Ag2Ga2SeSTe2 (P3m1)

This crystal was built from AgGaSeTe (P3m1; itself made from CrTe by substitution) by making a 1 + 1 superlattice of Se and S (0001) planes.

How was it computed?
PBEsol: plane-wave DFT (GPAW), gave the structure
PET-OMat-S: machine-learned potential, relaxed for itself

Computing times, on virtual CPUs of a shared server
Method | k-points | One run
PBEsol (GPAW) | 11×11×3 | 94 s on 2 CPUs
PET-OMat-S | n/a | under 1 s on 1 CPU
One run is the wall time to compute the 8-atom cell from scratch, at fixed geometry with those k-points, plus any analysis of its bands, orbitals and charges, which differs between methods.

A machine-learned potential finds that this structure, once disturbed, distorts and gains at least 111 meV per atom. The density of states is a broadened average over interpolated bands, and can be 20% or more from the value at the Fermi level itself. The formation energy's elemental references include the S8 molecule. The k-mesh alone can make changes of about 3% in the density of states, so its trend here is hardly resolved.

What does the calculation predict?
Formation energy (eV/atom): PBEsol gives −0.162, PET-OMat-S gives −0.141
Volume per atom (Å³): PBEsol gives 21.26, PET-OMat-S gives 22.67
Density of states within 0.4 eV of E_F (states/eV per atom): PBEsol gives 0.37

It has no band gap in PBEsol.

What is known of its stability?
At 0 K, PET-OMat-S finds a vibration that is very soft or unstable.

Where are the atoms?
data_Ag2Ga2SeSTe2
_symmetry_space_group_name_H-M 'P3m1'
_symmetry_Int_Tables_number 156
_cell_length_a 3.779
_cell_length_b 3.779
_cell_length_c 13.753
_cell_angle_alpha 90
_cell_angle_beta 90
_cell_angle_gamma 120
loop_
_atom_site_label
_atom_site_fract_x
_atom_site_fract_y
_atom_site_fract_z
Ga1 0 0 0.0174
Ga2 0 0 0.5089
S1 0.6667 0.3333 0.1167
Se1 0.6667 0.3333 0.6173
Ag1 0 0 0.2373
Ag2 0 0 0.7461
Te1 0.3333 0.6667 0.3744
Te2 0.3333 0.6667 0.882